Relaxed structures: Y2Pd6P3

In Y2Pd6P3, one P atom in 9 was replaced by S or As. All runs used one cell of 33 atoms, in which the atoms and the lattice relaxed.

Y2Pd6P3 (P31m), relaxed in r2SCAN+D3(BJ)-ATM (our DFT code):
{"group": "P31m", "cell": {"a": 7.217, "c": 4.112}, "sites": [["P", "3c", 0, 0.3679, 0.4999], ["Pd", "3c", 0, 0.2152, 0], ["Pd", "3c", 0, 0.6892, 0.5001], ["Y", "2b", "1/3", "2/3", 0]]}

Y2Pd6P3 (P31m), relaxed in r2SCAN-L (VASP):
{"group": "P31m", "cell": {"a": 7.28, "c": 4.146}, "sites": [["P", "3c", 0, 0.369, 0.5], ["Pd", "3c", 0, 0.2159, 0.0002], ["Pd", "3c", 0, 0.6899, 0.5001], ["Y", "2b", "1/3", "2/3", 0.9995]]}

Y2Pd6P3 (P31m), relaxed in HSE06 (our DFT code):
{"group": "P31m", "cell": {"a": 7.216, "c": 4.139}, "sites": [["P", "3c", 0, 0.6341, 0.5001], ["Pd", "3c", 0, 0.3114, 0.4999], ["Pd", "3c", 0, 0.7826, 0.9998], ["Y", "2b", "1/3", "2/3", 0.0004]]}

S substituting for P in Y2Pd6P3 (P31m), 1 in 9, relaxed in r2SCAN (our DFT code):
33
Lattice="3.5949 6.3119 4.0955 -7.2637 0.0426 4.0955 3.666 -6.3497 4.0905" pbc="T T T"
S 1.475 -2.554 2.03
P -2.683 0.073 2.064
P 1.278 2.36 2.064
Pd 0.785 -1.359 4.001
Y -3.647 -2.096 4.137
Pd -1.56 0.031 4.097
Pd 0.753 1.366 4.097
Y 3.639 2.111 4.137
Y -3.631 2.151 4.115
Y -0.048 4.22 4.115
Pd 2.483 -4.3 6.127
P -2.213 -4.021 6.124
P 1.317 -2.282 6.096
Pd -1.11 -1.977 6.097
P 4.589 -0.094 6.124
P -2.664 0.015 6.135
Pd 2.267 -0.028 6.097
P 1.319 2.315 6.135
Pd -4.95 0.206 6.154
Pd -1.169 2.025 6.18
P -2.341 4.055 6.209
Pd 2.297 4.389 6.154
Y -3.652 -2.084 8.124
Y 3.63 2.121 8.124
Pd -2.826 -4.918 8.211
Pd 0.795 -1.377 8.197
Pd -1.552 -0.035 8.156
Pd 5.672 -0.012 8.211
Pd 0.806 1.326 8.156
Pd -2.901 5.024 8.283
Pd -1.004 1.74 10.203
Pd -1.122 -1.956 10.27
Pd 2.255 -0.007 10.27

S substituting for P in Y2Pd6P3 (P31m), 1 in 9, relaxed in PBEsol (our DFT code):
33
Lattice="3.582 6.2464 4.0623 -7.2006 0.0211 4.0623 3.6183 -6.2671 4.062" pbc="T T T"
S 1.398 -2.421 2.023
P -2.655 0.034 2.036
P 1.298 2.316 2.036
Pd 0.776 -1.343 4.019
Y -3.605 -2.076 4.087
Pd -1.541 0.018 4.061
Pd 0.755 1.344 4.061
Y -3.599 2.107 4.073
Y 3.601 2.084 4.087
Y -0.025 4.17 4.073
Pd 2.474 -4.285 6.083
P -2.221 -3.963 6.086
P 1.318 -2.282 6.075
Pd -1.107 -1.94 6.07
P 4.543 -0.058 6.086
P -2.644 0.013 6.093
Pd 2.233 -0.011 6.07
Pd -4.933 0.11 6.097
Pd -1.136 1.968 6.119
P 1.311 2.297 6.093
P -2.297 3.978 6.123
Pd 2.371 4.327 6.097
Pd -2.82 -4.89 8.134
Y -3.61 -2.071 8.089
Pd 0.778 -1.348 8.131
Pd -1.536 -0.019 8.113
Pd 5.645 -0.003 8.134
Pd 0.784 1.321 8.113
Y 3.599 2.091 8.089
Pd -2.851 4.938 8.165
Pd -1.051 1.82 10.136
Pd -1.112 -1.944 10.177
Pd 2.24 -0.009 10.177

S substituting for P in Y2Pd6P3 (P31m), 1 in 9, relaxed in r2SCAN+D3(BJ)-ATM (our DFT code):
33
Lattice="3.5856 6.2889 4.0799 -7.2392 0.0392 4.0799 3.6513 -6.3242 4.0759" pbc="T T T"
S 1.461 -2.53 2.023
P -2.676 0.066 2.054
P 1.281 2.351 2.054
Pd 0.78 -1.352 3.992
Y -3.633 -2.088 4.119
Pd -1.553 0.03 4.081
Pd 0.75 1.36 4.081
Y -3.62 2.14 4.099
Y 3.625 2.102 4.119
Y -0.043 4.205 4.099
Pd 2.477 -4.291 6.106
P -2.208 -4 6.102
P 1.317 -2.28 6.076
Pd -1.105 -1.965 6.077
P 4.568 -0.088 6.102
P -2.658 0.014 6.114
Pd 2.254 -0.026 6.077
Pd -4.939 0.188 6.13
P 1.317 2.309 6.114
Pd 2.307 4.372 6.13
Pd -1.161 2.01 6.156
P -2.328 4.032 6.18
Y -3.638 -2.079 8.098
Pd -1.544 -0.033 8.129
Pd 0.801 1.321 8.129
Y 3.619 2.111 8.098
Pd -2.82 -4.905 8.177
Pd 0.791 -1.37 8.165
Pd 5.658 -0.01 8.177
Pd -2.888 5.003 8.245
Pd -1.116 -1.949 10.23
Pd 2.246 -0.008 10.23
Pd -1.01 1.75 10.166

S substituting for P in Y2Pd6P3 (P31m), 1 in 9, relaxed in r2SCAN-L (VASP):
33
Lattice="3.6052 6.3621 4.1019 -7.3123 0.0588 4.1019 3.6999 -6.4085 4.089" pbc="T T T"
S 1.542 -2.67 2.025
P -2.733 0.107 2.078
P 1.274 2.42 2.078
Pd 0.785 -1.359 3.943
Pd -1.573 0.047 4.106
Pd 0.745 1.386 4.106
Y -3.659 2.183 4.125
Y -0.062 4.26 4.125
Y -3.68 -2.116 4.152
Y 3.672 2.129 4.152
Pd 2.494 -4.32 6.134
P -2.205 -4.046 6.119
P 1.323 -2.292 6.067
Pd -1.105 -1.991 6.081
P 4.606 -0.113 6.119
P -2.706 0.005 6.135
Pd 2.276 -0.039 6.081
P 1.349 2.346 6.135
Pd -4.985 0.272 6.171
Pd -1.186 2.053 6.192
Pd 2.257 4.453 6.171
P -2.364 4.095 6.257
Y -3.687 -2.09 8.114
Pd -1.561 -0.05 8.143
Pd 0.824 1.327 8.143
Y 3.653 2.148 8.114
Pd -2.834 -4.935 8.23
Pd 0.81 -1.403 8.204
Pd 5.691 -0.013 8.23
Pd -2.941 5.093 8.362
Pd -0.969 1.678 10.204
Pd -1.113 -1.941 10.297
Pd 2.238 -0.007 10.297

S substituting for P in Y2Pd6P3 (P31m), 1 in 9, relaxed in HSE06 (our DFT code):
33
Lattice="3.5766 6.3029 4.0994 -7.2468 0.0541 4.0994 3.6651 -6.3481 4.0903" pbc="T T T"
S 1.494 -2.588 2.023
P -2.669 0.09 2.071
P 1.257 2.356 2.071
Pd 0.792 -1.371 3.972
Pd -1.567 0.041 4.102
Pd 0.748 1.377 4.102
Y -3.621 2.158 4.125
Y -0.059 4.215 4.125
Y -3.65 -2.091 4.151
Y 3.636 2.115 4.151
Pd 2.47 -4.278 6.131
P -2.195 -4.031 6.12
P 1.303 -2.257 6.086
Pd -1.101 -1.982 6.089
P 4.588 -0.115 6.12
P -2.64 0.018 6.137
Pd 2.267 -0.038 6.089
P 1.305 2.295 6.137
Pd -4.914 0.243 6.162
Pd -1.18 2.044 6.195
P -2.356 4.08 6.239
Pd 2.247 4.377 6.162
Y -3.653 -2.076 8.109
Y 3.624 2.126 8.109
Pd -2.808 -4.882 8.219
Pd 0.802 -1.389 8.203
Pd -1.558 -0.043 8.152
Pd 5.632 -0.009 8.219
Pd 0.817 1.328 8.152
Pd -2.904 5.03 8.325
Pd -0.983 1.702 10.203
Pd -1.118 -1.943 10.284
Pd 2.241 -0.003 10.284

As substituting for P in Y2Pd6P3 (P31m), 1 in 9, relaxed in r2SCAN (our DFT code):
33
Lattice="3.6267 6.2825 4.1477 -7.2541 0.0005 4.1477 3.6273 -6.2827 4.1474" pbc="T T T"
As 1.355 -2.348 2.073
P -2.672 0.01 2.078
P 1.327 2.319 2.078
Pd -1.571 0.008 4.147
Pd 0.779 1.365 4.147
Y -0.005 -4.19 4.167
Y 3.631 -2.09 4.167
Pd 0.768 -1.33 4.208
Pd 2.496 -4.322 6.227
P -2.287 -3.986 6.222
P 1.331 -2.305 6.237
Pd -1.147 -1.964 6.228
P -2.657 -0.001 6.215
Pd 2.275 0.011 6.228
P 4.596 -0.013 6.222
Pd -4.978 0.054 6.226
Pd -1.129 1.956 6.22
P 1.33 2.301 6.215
P -2.293 3.972 6.205
Pd 2.442 4.338 6.226
Pd -2.859 4.952 8.238
Pd -2.84 -4.918 8.312
Y 0.001 -4.181 8.295
Y 3.621 -2.092 8.295
Pd 0.778 -1.348 8.293
Pd -1.568 -0.004 8.28
Pd 5.679 0 8.312
Pd 0.788 1.356 8.28
Y -3.632 2.092 8.274
Y 0.005 4.192 8.274
Pd -1.136 -1.948 10.36
Pd 2.255 0.01 10.36
Pd -1.055 1.827 10.366

As substituting for P in Y2Pd6P3 (P31m), 1 in 9, relaxed in PBEsol (our DFT code):
33
Lattice="3.5981 6.2355 4.1015 -7.1991 0.0017 4.1015 3.6009 -6.237 4.1014" pbc="T T T"
As 1.349 -2.337 2.049
P -2.659 0.011 2.055
P 1.32 2.308 2.055
Y -0.004 -4.16 4.122
Y 3.604 -2.077 4.122
Pd -1.552 0.008 4.101
Pd 0.769 1.349 4.101
Pd 0.759 -1.315 4.157
P -2.646 -0.002 6.145
P 1.324 2.291 6.145
P -2.273 3.937 6.136
Pd 2.482 -4.298 6.157
P -2.264 -3.95 6.152
P 1.324 -2.294 6.166
Pd -1.132 -1.941 6.158
Pd 2.247 0.01 6.158
P 4.553 -0.014 6.152
Pd -4.952 0.051 6.157
Pd -1.117 1.935 6.151
Pd 2.431 4.314 6.157
Pd -2.841 4.921 8.148
Pd -2.82 -4.888 8.218
Y 0.002 -4.15 8.205
Y 3.593 -2.077 8.205
Pd 0.769 -1.332 8.201
Pd -1.55 -0.004 8.188
Pd 5.643 -0.002 8.218
Pd 0.778 1.34 8.188
Y -3.605 2.076 8.184
Y 0.005 4.16 8.184
Pd -1.122 -1.926 10.245
Pd 2.229 0.009 10.245
Pd -1.046 1.811 10.251

As substituting for P in Y2Pd6P3 (P31m), 1 in 9, relaxed in r2SCAN+D3(BJ)-ATM (our DFT code):
33
Lattice="3.6146 6.2629 4.1292 -7.2311 0.0011 4.1292 3.6162 -6.2635 4.1287" pbc="T T T"
As 1.354 -2.345 2.063
P -2.668 0.011 2.069
P 1.325 2.316 2.069
Y -0.004 -4.177 4.148
Y 3.619 -2.084 4.148
Pd -1.564 0.008 4.128
Pd 0.775 1.358 4.128
Pd 0.764 -1.323 4.187
Pd 2.489 -4.312 6.199
P -2.277 -3.97 6.194
P 1.328 -2.301 6.208
Pd -1.141 -1.955 6.199
P -2.654 -0.001 6.187
Pd 2.264 0.01 6.199
P 4.577 -0.013 6.194
Pd -4.966 0.053 6.199
Pd -1.125 1.948 6.192
P 1.328 2.298 6.187
P -2.284 3.957 6.178
Pd 2.438 4.327 6.199
Pd -1.561 -0.004 8.243
Pd 0.784 1.349 8.243
Y -3.621 2.086 8.239
Y 0.004 4.179 8.239
Pd -2.852 4.939 8.203
Pd -2.831 -4.905 8.274
Y 0.001 -4.168 8.259
Y 3.609 -2.085 8.259
Pd 0.774 -1.341 8.256
Pd 5.664 0 8.274
Pd -1.131 -1.939 10.314
Pd 2.244 0.01 10.314
Pd -1.051 1.821 10.32

As substituting for P in Y2Pd6P3 (P31m), 1 in 9, relaxed in r2SCAN-L (VASP):
33
Lattice="3.6442 6.3168 4.1646 -7.2926 0.0024 4.1646 3.6482 -6.3188 4.1643" pbc="T T T"
As 1.372 -2.376 2.081
P -2.699 0.012 2.089
P 1.339 2.343 2.089
Y -0.004 -4.213 4.186
Y 3.651 -2.103 4.186
Pd 0.773 -1.34 4.222
Pd -1.582 0.008 4.165
Pd 0.784 1.374 4.165
P -2.292 -3.999 6.248
P -2.684 -0.002 6.24
P 4.609 -0.015 6.248
Pd -1.132 1.961 6.245
P 1.343 2.324 6.24
P -2.301 3.985 6.23
Pd 2.513 -4.353 6.254
P 1.344 -2.328 6.263
Pd -1.15 -1.969 6.253
Pd 2.28 0.011 6.253
Pd -5.014 0.055 6.252
Pd 2.459 4.37 6.252
Pd -2.851 -4.942 8.348
Y 0.003 -4.204 8.327
Y 3.639 -2.105 8.327
Pd 0.783 -1.356 8.327
Pd -1.58 -0.004 8.313
Pd 5.706 -0.002 8.348
Pd 0.793 1.367 8.313
Y -3.652 2.105 8.304
Y 0.004 4.215 8.304
Pd -2.875 4.979 8.274
Pd -1.137 -1.95 10.402
Pd 2.257 0.01 10.402
Pd -1.055 1.828 10.409

As substituting for P in Y2Pd6P3 (P31m), 1 in 9, relaxed in HSE06 (our DFT code):
33
Lattice="3.6187 6.2615 4.1581 -7.232 -0.0031 4.1581 3.6135 -6.2587 4.1584" pbc="T T T"
As 1.345 -2.33 2.077
P -2.656 0.009 2.084
P 1.321 2.305 2.084
Y -0.007 -4.174 4.18
Y 3.618 -2.081 4.18
Pd 0.773 -1.338 4.22
Pd -1.58 0.004 4.157
Pd 0.786 1.371 4.157
Pd 2.486 -4.306 6.244
P -2.288 -3.982 6.239
Pd -1.145 -1.962 6.244
Pd -4.957 0.048 6.242
P -2.637 -0.003 6.23
Pd 2.272 0.011 6.244
P 4.592 -0.009 6.239
Pd -1.125 1.948 6.234
P 1.321 2.282 6.23
P -2.289 3.965 6.217
Pd 2.437 4.317 6.242
P 1.32 -2.287 6.256
Pd -2.826 -4.889 8.335
Y 0 -4.166 8.316
Y 3.608 -2.083 8.316
Pd 0.78 -1.351 8.314
Pd -1.578 -0.005 8.301
Pd 5.647 0.003 8.335
Pd 0.794 1.364 8.301
Y -3.62 2.084 8.292
Y 0.006 4.177 8.292
Pd -2.841 4.921 8.258
Pd -1.133 -1.939 10.386
Pd 2.246 0.012 10.386
Pd -1.05 1.819 10.393
